Relaxed structures: HfZr2CN2

In HfZr2CN2, every Zr atom was replaced by Ti or Ta. Each began in the structure of HfZr2CN2, and the atoms and the lattice relaxed within its symmetry.

HfTa2CN2 (P3m1), unstable to distortion according to a learned potential, relaxed in PBE (VASP):
{"group": "P3m1", "cell": {"a": 3.173, "c": 7.758}, "sites": [["C", "1b", "1/3", "2/3", 0.3405], ["Hf", "1c", "2/3", "1/3", 0.1688], ["N", "1a", 0, 0, 0.9921], ["N", "1c", "2/3", "1/3", 0.6701], ["Ta", "1a", 0, 0, 0.5002], ["Ta", "1b", "1/3", "2/3", 0.8284]]}

HfTa2CN2 (P3m1), held on the lattice of HfZr2CN2, relaxed in PBEsol (our DFT code):
{"group": "P3m1", "cell": {"a": 3.237, "c": 7.919}, "sites": [["C", "1b", "1/3", "2/3", 0.3422], ["Hf", "1c", "2/3", "1/3", 0.1702], ["N", "1a", 0, 0, 0.9892], ["N", "1c", "2/3", "1/3", 0.6715], ["Ta", "1a", 0, 0, 0.5002], ["Ta", "1b", "1/3", "2/3", 0.8268]]}

HfTa2CN2 (P3m1), held on the lattice of HfZr2CN2, relaxed in PBE (VASP):
{"group": "P3m1", "cell": {"a": 3.265, "c": 7.991}, "sites": [["C", "1b", "1/3", "2/3", 0.3412], ["Hf", "1c", "2/3", "1/3", 0.1707], ["N", "1a", 0, 0, 0.9906], ["N", "1c", "2/3", "1/3", 0.6722], ["Ta", "1a", 0, 0, 0.4983], ["Ta", "1b", "1/3", "2/3", 0.827]]}

HfTa2CN2 (P3m1), held on the lattice of HfZr2CN2, relaxed in r2SCAN (our DFT code):
{"group": "P3m1", "cell": {"a": 3.26, "c": 7.979}, "sites": [["C", "1b", "1/3", "2/3", 0.3419], ["Hf", "1c", "2/3", "1/3", 0.1716], ["N", "1a", 0, 0, 0.989], ["N", "1c", "2/3", "1/3", 0.673], ["Ta", "1a", 0, 0, 0.4986], ["Ta", "1b", "1/3", "2/3", 0.826]]}
